Crystal record: RbVF6 (P42/mcm)

The starting structure is that of KNbF6 (P-4c2), with Nb replaced by V, and K replaced by Rb.

VASP relaxed the atoms and the lattice in PBE+U, with PBE PAW potentials (F, V_pv, Rb_sv), a 520 eV cutoff, Gaussian smearing of 0.05 eV, U = 3.25 eV on V d and 4×4×2 k-points along the computed cell's own vectors. r2SCAN was run once at that geometry, with no U, from the same starting spins. The spins are collinear and spin–orbit coupling is left out, so no moment has an orbital part. An atom's moment is the part within a sphere round it, so the atoms' moments needn't add up to the cell's.

Computing times, on virtual CPUs of a shared server
Method | k-points | Work | Runs | Total CPU time
PBE+U (VASP) | 4×4×2 | 1 cell of 16 atoms, relaxed | 3 | 33 min
r2SCAN (VASP) | 4×4×2 | 1 cell of 16 atoms, fixed geometry | 1 | 32 min
A total includes any relaxation, mostly from another method's geometry, and further runs for band edges, spin states, other properties or references, whose cells and meshes can differ.

The PBE+U formation energy is against the pure elements, each relaxed by the same method but with no U on V. It includes the fitted corrections of Wang et al. (2021) that the Materials Project uses: −0.462 eV for each F and −1.700 eV for each V. In a test on known compounds, such values lay typically 0.05 eV per atom from measured enthalpies, and over 0.18 in one case of ten. It doesn't show whether the crystal is stable against other compounds.

The crystal is tetragonal (P42/mcm). Its 16-atom cell in JSON:
{"lattice_angstrom": [[5.3623, 0.0, 0.0], [0.0, 5.3623, 0.0], [0.0, 0.0, 10.2311]], "species": ["F", "F", "F", "F", "F", "F", "F", "F", "F", "F", "F", "F", "V", "V", "Rb", "Rb"], "fractional": [[0.7596, 0.2404, 0.25], [0.2404, 0.7596, 0.25], [0.7596, 0.7596, 0.75], [0.2404, 0.2404, 0.75], [0.1693, 0.1693, 0.3753], [0.8307, 0.8307, 0.3753], [0.1693, 0.8307, 0.8753], [0.8307, 0.1693, 0.8753], [0.1693, 0.8307, 0.6247], [0.8307, 0.1693, 0.6247], [0.8307, 0.8307, 0.1247], [0.1693, 0.1693, 0.1247], [0.0, 0.0, 0.25], [0.0, 0.0, 0.75], [0.5, 0.5, 0.5], [0.5, 0.5, 0.0]]}

Spin moments in μB, in the same order of atoms:
PBE+U: 0.00 0.00 0.00 0.00 0.00 0.00 0.00 0.00 0.00 0.00 0.00 0.00 0.00 0.00 0.00 0.00
r2SCAN: 0.00 0.00 0.00 0.00 0.00 0.00 0.00 0.00 0.00 0.00 0.00 0.00 0.00 0.00 0.00 0.00

Net spin moment of the 16-atom cell: PBE+U gives 0.00 μB, r2SCAN gives 0.00 μB
Formation energy: PBE+U gives −3.024 eV/atom
Volume: PBE+U gives 18.39 Å³ per atom

In PBE+U the state given has no atom with a moment of 0.1 μB or more, and a gap at the computed k-points. Its spins started with sizes of 3 μB on V. The crystal was first relaxed from a start with parallel spins, and one other pattern of signs was then tried at that geometry. That ended with much the same moments as the first. An order that wasn't tried may lie lower. The relaxation kept the symmetry of the atoms and their starting spins. Any distortions of under 0.02 Å were then averaged out. The crystal started in the space group P-4c2 and ended in P42/mcm.